Relaxed structures: In2Al3NAs4

In In2Al3NAs4, every As atom was replaced by P or Sb. Each began in the structure of In2Al3NAs4, and the atoms and the lattice relaxed within its symmetry.

In2Al3NP4 (R3m), held on the lattice of In2Al3NAs4, relaxed in PBEsol (VASP):
{"group": "R3m", "cell": {"a": 3.961, "c": 49.059}, "sites": [["Al", "3a", 0, 0, 0.0076], ["Al", "3a", 0, 0, 0.3906], ["Al", "3a", 0, 0, 0.6068], ["In", "3a", 0, 0, 0.203], ["In", "3a", 0, 0, 0.7947], ["N", "3a", 0, 0, 0.0466], ["P", "3a", 0, 0, 0.2565], ["P", "3a", 0, 0, 0.4399], ["P", "3a", 0, 0, 0.6565], ["P", "3a", 0, 0, 0.8478]]}
